Relaxed structures: HfSTe

Sheets with different numbers of (100) layers were taken from layered HfSTe, stacked as in the bulk. Indices refer to the conventional cell of the ordered crystal (C2/m). Each sheet stands free in vacuum, and its atoms and in-plane lattice relaxed.

HfSTe (C2/m), relaxed in PBE+D3(BJ) (GPAW):
{"group": "C2/m", "cell": {"a": 14.013, "b": 3.694, "c": 6.457, "beta": 112.73}, "sites": [["Hf", "2a", 0, 0, 0], ["Hf", "2d", 0, 0.5, 0.5], ["S", "4i", 0.1065, 0.5, 0.2587], ["Te", "4i", 0.1476, 0, 0.7891]]}

A sheet of HfSTe (C2/m), 1 layer, relaxed in PBE+D3(BJ) (GPAW):
6
Lattice="6.4966 0 0 0 3.6952 0 0 0 16.8252" pbc="T T F"
Te 2.162 0 6.495
S 5.389 1.848 7.044
Hf 0 0 8.413
Hf 3.248 1.848 8.413
S 1.108 1.848 9.781
Te 4.335 0 10.33

A sheet of HfSTe (C2/m), 2 layers, relaxed in PBE+D3(BJ) (GPAW):
12
Lattice="6.4824 0 0 0 3.6854 0 0 0 23.3097" pbc="T T F"
Te 2.162 0 6.477
S 5.392 1.843 7.038
Hf 0.015 0 8.403
Hf 3.252 1.843 8.407
S 1.116 1.843 9.786
Te 4.322 0 10.311
Te 5.947 1.843 12.999
S 2.671 0 13.524
Hf 0.535 0 14.902
Hf 3.773 1.843 14.907
S 4.878 0 16.272
Te 1.626 1.843 16.833
